Crystal record: HfZrCr6N8 (Fmmm)

This crystal was derived from HfTi3N4 (Pmmm; itself made from TiN by substitution) by replacing 50% of the Hf by Zr in an ordered pattern, then replacing Ti by Cr.

Method
The geometry is from r2SCAN (VASP, 520 eV cutoff) under symmetry constraints. Single-point runs followed with OFR2 (VASP). Values from PBEsol (VASP) and the machine-learned potential SevenNet-0 follow a separate relaxation.

Computing times, on virtual CPUs of a shared Intel Xeon server
Method | k-points | One run
r2SCAN (VASP) | 6×6×6 | not given
PBEsol (VASP) | 6×6×6 | not given
OFR2 (VASP) | 6×6×6 | not given
SevenNet-0 | n/a | under 1 s on 1 CPU
PBEsol+DMFT (w2dynamics) | 8×8×8 | 18 min on 8 CPUs
One run is the wall time to compute the 16-atom cell from scratch, at fixed geometry with those k-points, plus any analysis of its bands, orbitals and charges, which differs between methods. DMFT's k-points and times are for primitive cells, which can have fewer atoms, and one run covers its bands and all the iterations of its loop.

r2SCAN tends to overstate a metal's moments. OFR2 is an orbital-free form of r2SCAN, made for metals, which takes the density's Laplacian in place of the kinetic energy density. The density of states is a broadened average over interpolated bands, and can be 20% or more from the value at the Fermi level itself. Bulk HfZrCr6N8 was computed with parallel spins. At its relaxed geometry under PBEsol, the lower of two antiparallel starts ends about 35 meV per magnetic atom lower, so the moment, gap and stability given are not the ground state's.

Properties
Property | Method and value
Formation energy (eV/atom) | r2SCAN gives −1.093, PBEsol gives −0.856, SevenNet-0 gives −0.756
Spin moment per atom (μB) | r2SCAN gives 1.08, PBEsol gives 0.97, OFR2 gives 1.06
Volume per atom (Å³) | r2SCAN gives 9.88, PBEsol gives 9.47, SevenNet-0 gives 9.47
Density of states within 0.4 eV of E_F (states/eV per atom) | r2SCAN gives 0.20, PBEsol gives 0.63, OFR2 gives 0.25

It has no band gap in r2SCAN, and the states at the Fermi level are mainly Cr d. Dynamical mean-field theory (PBEsol+DMFT in w2dynamics; U = 5.7 eV and J = 0.7 eV on Cr d; a static U of 6 eV on N p) describes the paramagnet at 600 K. Such results depend on U and J, and some true Mott insulators stay metals. The paramagnet is a bad metal, in which d electrons of Cr scatter too strongly to form quasiparticles, so it has no mass enhancement. It has unscreened d moments of up to 2.9 μB.

Stability
At 0 K, SevenNet-0 finds it unstable, with imaginary vibration at the zone centre (down to 121i cm⁻¹).

Structure
Orthorhombic, Fmmm (No. 69), with a = 6.116 Å, b = 8.614 Å, c = 12.001 Å
N 16n (0.247, 0, 0.1316), 8h (0, 0.248, 0), 8c (0, 1/4, 1/4)
Cr 16j (1/4, 1/4, 0.1286), 8i (0, 0, 0.2503)
Zr 4b (0, 0, 1/2)
Hf 4a (0, 0, 0)